Relaxed structures: SbSeCl

In SbSeCl, every Cl atom was replaced by Br or I. Each began in the structure of SbSeCl, and the atoms and the lattice relaxed within its symmetry.

SbSeCl (P3m1), relaxed in rev-vdW-DF2 (VASP):
{"group": "P3m1", "cell": {"a": 3.995, "c": 6.077}, "sites": [["Cl", "1a", 0, 0, 0.7137], ["Sb", "1b", "1/3", "2/3", 0.0023], ["Se", "1c", "2/3", "1/3", 0.2605]]}

SbSeCl (P3m1), relaxed in LDA (Quantum ESPRESSO):
{"group": "P3m1", "cell": {"a": 3.929, "c": 5.863}, "sites": [["Cl", "1a", 0, 0, 0.708], ["Sb", "1b", "1/3", "2/3", 0.0022], ["Se", "1c", "2/3", "1/3", 0.2662]]}

SbSeBr (P3m1), relaxed in rev-vdW-DF2 (VASP):
{"group": "P3m1", "cell": {"a": 4.036, "c": 6.333}, "sites": [["Br", "1a", 0, 0, 0.7072], ["Sb", "1b", "1/3", "2/3", 0.0123], ["Se", "1c", "2/3", "1/3", 0.2569]]}

SbSeBr (P3m1), relaxed in LDA (Quantum ESPRESSO):
{"group": "P3m1", "cell": {"a": 3.97, "c": 6.103}, "sites": [["Br", "1a", 0, 0, 0.7011], ["Sb", "1b", "1/3", "2/3", 0.0125], ["Se", "1c", "2/3", "1/3", 0.2629]]}

SbSeI (P3m1), relaxed in rev-vdW-DF2 (VASP):
{"group": "P3m1", "cell": {"a": 4.129, "c": 6.641}, "sites": [["I", "1a", 0, 0, 0.7034], ["Sb", "1b", "1/3", "2/3", 0.0239], ["Se", "1c", "2/3", "1/3", 0.2491]]}

SbSeI (P3m1), relaxed in LDA (Quantum ESPRESSO):
{"group": "P3m1", "cell": {"a": 4.059, "c": 6.404}, "sites": [["I", "1a", 0, 0, 0.6976], ["Sb", "1b", "1/3", "2/3", 0.0242], ["Se", "1c", "2/3", "1/3", 0.2546]]}

SbSeI (P3m1), relaxed in r2SCAN+D3(BJ) (VASP):
{"group": "P3m1", "cell": {"a": 4.112, "c": 6.72}, "sites": [["I", "1a", 0, 0, 0.7102], ["Sb", "1b", "1/3", "2/3", 0.0239], ["Se", "1c", "2/3", "1/3", 0.2423]]}

SbSeBr (P3m1), held on the lattice of SbSeCl, relaxed in rev-vdW-DF2 (VASP):
{"group": "P3m1", "cell": {"a": 3.995, "c": 6.077}, "sites": [["Br", "1a", 0, 0, 0.6954], ["Sb", "1b", "1/3", "2/3", 0.013], ["Se", "1c", "2/3", "1/3", 0.268]]}

SbSeBr (P3m1), held on the lattice of SbSeCl, relaxed in LDA (Quantum ESPRESSO):
{"group": "P3m1", "cell": {"a": 3.929, "c": 5.864}, "sites": [["Br", "1a", 0, 0, 0.6894], ["Sb", "1b", "1/3", "2/3", 0.0131], ["Se", "1c", "2/3", "1/3", 0.2738]]}

SbSeBr (P3m1), held on the lattice of SbSeCl, relaxed in r2SCAN+D3(BJ) (VASP):
{"group": "P3m1", "cell": {"a": 3.974, "c": 6.131}, "sites": [["Br", "1a", 0, 0, 0.7014], ["Sb", "1b", "1/3", "2/3", 0.0131], ["Se", "1c", "2/3", "1/3", 0.2619]]}
